Crystal record: Nb4Fe4Ru4Al3Ga (P-43m)

This crystal was derived from NbMnRuGa (F-43m) by replacing 75% of the Ga by Al in an ordered pattern, then replacing Mn by Fe.

How was it computed?
r2SCAN: meta-GGA DFT (VASP), gave the structure
HSE06: hybrid DFT (VASP), at the r2SCAN geometry
PBEsol: plane-wave DFT (GPAW), relaxed for itself
PET-OMat-S: machine-learned potential, relaxed for itself

Computing times, on virtual CPUs of a shared Intel Xeon server
Method | k-points | One run
r2SCAN (VASP) | 5×5×5 | not given
r2SCAN (GPAW) | 5×5×5 | 2.4 min on 6 CPUs
PBEsol (GPAW) | 5×5×5 | 2.6 min on 2 CPUs
MS-PBEl (VASP) | 5×5×5 | not given
revTPSS (VASP) | 5×5×5 | not given
HSE06 (VASP) | 3×3×3 | not given
PET-OMat-S | n/a | under 1 s on 1 CPU
PBEsol+DMFT (w2dynamics) | 6×6×6 | not given
One run is the wall time to compute the 16-atom cell from scratch, at fixed geometry with those k-points, plus any analysis of its bands, orbitals and charges, which differs between methods. DMFT's k-points and times are for primitive cells, which can have fewer atoms, and one run covers its bands and all the iterations of its loop.

The properties listed below are for a state with no moment on Fe.

Where are the atoms?
The crystal is cubic (P-43m). Its primitive cell in POSCAR format:
Nb4Fe4Ru4Al3Ga
1.0
-4.266 -4.266 0
4.266 -4.266 0
0 0 6.033
Fe Al Ga Nb Ru
4 3 1 4 4
Direct
0.7495 0.7495 0.7505
0.7495 0.2505 0.2495
0.2505 0.7495 0.2495
0.2505 0.2505 0.7505
0.5 0.5 0.5
0.5 0 0
0 0.5 0
0 0 0.5
0 0 0
0 0.5 0.5
0.5 0 0.5
0.5 0.5 0
0.2509 0.2509 0.2491
0.2509 0.7491 0.7509
0.7491 0.2509 0.7509
0.7491 0.7491 0.2491

What is known of its stability?
At 0 K, PET-OMat-S finds no imaginary vibration at the zone centre.

What does the calculation predict?
Property | r2SCAN | HSE06 | PBEsol | PET-OMat-S
Band gap (eV) | 0.12 | 0.82 | 0.00 | n/a
Formation energy (eV/atom) | −0.435 | n/a | −0.476 | −0.433
Volume per atom (Å³) | 13.72 | n/a | 13.55 | 14.02
Bulk modulus (GPa) | n/a | n/a | n/a | 218

The r2SCAN gap is so narrow that the bands may be crossed or inverted. Dynamical mean-field theory (PBEsol+DMFT in w2dynamics; U = 6.6 eV and J = 0.82 eV on Fe d; U = 3 eV and J = 0.48 eV on Nb d; U = 4.7 eV and J = 0.62 eV on Ru d) describes the paramagnet at 600 K. Such results depend on U and J. The paramagnet is a semimetal, or has a gap too narrow to survive at this temperature. It has no large unscreened d moment.